Cu4As (I4/m)

The starting structure is a calculated one from the Alexandria database (agm003193251).

Structure relaxed by r2SCAN in the program VASP. Relaxed separately: PBEsol (VASP), the machine-learned potential PET-MAD-S 1.6 and N12 (VASP).

Computing times, on virtual CPUs of a shared Intel Xeon server
Method | k-points | One run
r2SCAN (VASP) | 11×11×11 | not given
r2SCAN (GPAW) | 11×11×11 | 2.3 min on 8 CPUs
PBEsol (VASP) | 11×11×11 | not given
N12 (VASP) | 11×11×11 | not given
r2SCAN+D3(BJ) (VASP) | 11×11×11 | not given
HSE06 (VASP) | 10×10×10 | not given
HSEsol (VASP) | 10×10×10 | not given
PET-MAD-S 1.6 | n/a | under 1 s on 1 CPU
One run is the wall time to compute the 5-atom cell from scratch, at fixed geometry with those k-points, plus any analysis of its bands, orbitals and charges, which differs between methods. HSE06 (VASP) takes its exact exchange from every second k-point along each axis. HSEsol (VASP) takes its exact exchange from every second k-point along each axis.

N12 is a nonseparable gradient functional of the Minnesota family, fitted to molecules and solids. The density of states is a broadened average over interpolated bands, and can be 20% or more from the value at the Fermi level itself.

data_Cu4As
_symmetry_space_group_name_H-M 'I4/m'
_symmetry_Int_Tables_number 87
_cell_length_a 5.816
_cell_length_b 5.816
_cell_length_c 3.704
_cell_angle_alpha 90
_cell_angle_beta 90
_cell_angle_gamma 90
loop_
_atom_site_label
_atom_site_fract_x
_atom_site_fract_y
_atom_site_fract_z
Cu1 0.192 0.3958 0
As1 0 0 0

Property | r2SCAN | PBEsol | PET-MAD-S 1.6 | N12
Formation energy (eV/atom) | 0.050 | 0.027 | 0.064 | −0.034
Volume per atom (Å³) | 12.53 | 12.35 | 12.47 | 12.37
Bulk modulus (GPa) | n/a | 143 | 118 | 125
Density of states at E_F (states/eV per atom) | 0.29 | 0.30 | n/a | 0.28
Shear modulus (GPa) | n/a | 38 | 31 | 33
Debye temperature from elasticity (K) | n/a | 301 | 274 | 282
Highest phonon at Γ (cm⁻¹) | n/a | 209 | 196 | 195

It has no band gap in r2SCAN. It has none in HSE06 or HSEsol either.

At 0 K, PBEsol finds no imaginary vibration at the zone centre. In r2SCAN it is unstable against its elements.